Magnetic moments of Sr2MnGaF9 (P21)

The starting structure is that of Ba2CuAlF9 (P21), with Cu replaced by Mn, Ba replaced by Sr, and Al replaced by Ga.

Method
VASP relaxed the atoms and the lattice in PBE+U, with PBE PAW potentials (F, Mn_pv, Ga_d, Sr_sv), a 520 eV cutoff, Gaussian smearing of 0.05 eV, U = 3.9 eV on Mn d and 4×3×3 k-points along the computed cell's own vectors. r2SCAN was run once at that geometry, with no U, from the same starting spins. The spins are collinear and spin–orbit coupling is left out, so no moment has an orbital part. An atom's moment is the part within a sphere round it, so the atoms' moments needn't add up to the cell's. In a test, such moments on V to Ni lay typically 0.2 to 0.4 μB from measured ordered moments. In a test, a search of spin orders like the one below ended with antiparallel spins for three in four known antiferromagnets, and with parallel ones for seven in eight ferromagnets.

Computing times, on virtual CPUs of a shared server
Method | k-points | Work | Runs | Total CPU time
PBE+U (VASP) | 4×3×3 | 1 cell of 26 atoms, relaxed | 3 | 2.6 h
r2SCAN (VASP) | 4×3×3 | 1 cell of 26 atoms, fixed geometry | 1 | 1.7 h
A total includes any relaxation, mostly from another method's geometry, and further runs for band edges, spin states, other properties or references, whose cells and meshes can differ.

The atoms moved far, or the cell changed much in shape, as it relaxed. So its bonds may not be those of the starting structure. The PBE+U formation energy is against the pure elements, each relaxed by the same method but with no U on Mn. It includes the fitted corrections of Wang et al. (2021) that the Materials Project uses: −0.462 eV for each F and −1.668 eV for each Mn. In a test on known compounds, such values lay typically 0.05 eV per atom from measured enthalpies, and over 0.18 in one case of ten. It doesn't show whether the crystal is stable against other compounds.

Structure
The crystal is monoclinic (P21). Its 26-atom cell in fractional coordinates:
a, b, c = 5.975, 7.548, 8.575 Å; α, β, γ = 90°, 94.2°, 90°
F 0.0873 0.8822 0.172
F 0.9127 0.3822 0.828
F 0.9623 0.2315 0.2786
F 0.0377 0.7315 0.7214
F 0.6057 0.799 0.1852
F 0.3943 0.299 0.8148
F 0.5268 0.1512 0.2678
F 0.4732 0.6512 0.7322
F 0.1303 0.5219 0.0821
F 0.8697 0.0219 0.9179
F 0.7605 0.2726 0.5337
F 0.2395 0.7726 0.4663
F 0.8667 0.5645 0.3914
F 0.1333 0.0645 0.6086
F 0.6209 0.4491 0.1154
F 0.3791 0.9491 0.8846
F 0.4156 0.4632 0.3879
F 0.5844 0.9632 0.6121
Mn 0.3133 0.6802 0.2336
Mn 0.6867 0.1802 0.7664
Ga 0.693 0.3626 0.3191
Ga 0.307 0.8626 0.6809
Sr 0.8035 0.6902 0.9539
Sr 0.1965 0.1902 0.0461
Sr 0.1516 0.4319 0.6079
Sr 0.8484 0.9319 0.3921

Spin moments in μB, in the same order of atoms:
PBE+U: 0.03 0.03 0.00 0.00 0.03 0.03 0.00 0.00 0.03 0.03 0.02 0.02 0.00 0.00 0.00 0.00 0.02 0.02 4.66 4.66 0.00 0.00 0.00 0.00 0.00 0.00
r2SCAN: 0.04 0.04 0.00 0.00 0.04 0.04 0.00 0.00 0.04 0.04 0.02 0.02 0.00 0.00 0.00 0.00 0.02 0.02 4.59 4.59 0.00 0.00 0.00 0.00 0.00 0.00

Results
Property | Method and value
Net spin moment of the 26-atom cell | PBE+U gives 10.00 μB, r2SCAN gives 9.99 μB
Formation energy | PBE+U gives −3.536 eV/atom
Volume | PBE+U gives 14.83 Å³ per atom

In PBE+U the state given has parallel spins, and a gap at the computed k-points. Its spins started with sizes of 5 μB on Mn. The crystal was first relaxed from a start with parallel spins, and one other pattern of signs was then tried at that geometry. The first state is the one given. The other had antiparallel spins that cancel, and lay within 1 meV per atom of Mn of it, above or below. So small a difference leaves the true order open. The relaxation kept the symmetry of the atoms and their starting spins. Any distortions of under 0.02 Å were then averaged out.